Crystal record: Bi3PS3 (P21/m)

The starting structure is a calculated one from the Alexandria database (agm005959443).

Structure relaxed by PBEsol in our DFT code. Also run on that structure: r2SCAN (VASP) and mTASK (VASP). Relaxed separately: the machine-learned potential PET-OMat-S.

Computing times, on virtual CPUs of a shared AMD EPYC server
Method | k-points | One run
PBEsol (our DFT code) | 4×7×3 | 62 s on 1 CPU
r2SCAN (VASP) | 4×7×3 | not given
mTASK (VASP) | 4×7×3 | not given
HSE06 (VASP) | 2×4×2 | not given
PET-OMat-S | n/a | under 1 s on 1 CPU
One run is the wall time to compute the 14-atom cell from scratch, at fixed geometry with those k-points, plus any analysis of its bands, orbitals and charges, which differs between methods. Semilocal runs correct the energies, forces and stresses of HSE06 (VASP) for a coarse k-mesh, and a single run's time leaves them out.

Spin-orbit coupling is left out of the properties listed below, though the crystal holds Bi. The formation energy's elemental references include orthorhombic P and the S8 molecule. mTASK is a more strongly nonlocal form of the meta-GGA TASK, made for the gaps of low-dimensional materials.

Property | Method and value
Band gap (eV) | r2SCAN gives 0.47, mTASK gives 0.84
Formation energy (eV/atom) | PBEsol gives −0.236, PET-OMat-S gives −0.183
Volume per atom (Å³) | PBEsol gives 25.76, PET-OMat-S gives 27.80
Bulk modulus (GPa) | PBEsol gives 45, PET-OMat-S gives 24
Harmonic-mean electron mass (m_e) | r2SCAN gives 0.114, mTASK gives 0.147
Shear modulus (GPa) | PBEsol gives 28, PET-OMat-S gives 14
Debye temperature from elasticity (K) | PBEsol gives 224, PET-OMat-S gives 164
Highest TO phonon at Γ (cm⁻¹) | PBEsol gives 293, PET-OMat-S gives 303

At 0 K, PBEsol finds a vibration that is very soft or unstable.

data_Bi3PS3
_symmetry_space_group_name_H-M 'P21/m'
_symmetry_Int_Tables_number 11
_cell_length_a 7.975
_cell_length_b 4.071
_cell_length_c 11.276
_cell_angle_alpha 90
_cell_angle_beta 99.99
_cell_angle_gamma 90
loop_
_atom_site_label
_atom_site_fract_x
_atom_site_fract_y
_atom_site_fract_z
P1 0.8373 0.25 0.3538
S1 0.0257 0.75 0.1248
S2 0.5412 0.75 0.1213
S3 0.3402 0.25 0.3756
Bi1 0.0893 0.75 0.3581
Bi2 0.774 0.25 0.0969
Bi3 0.4087 0.25 0.6434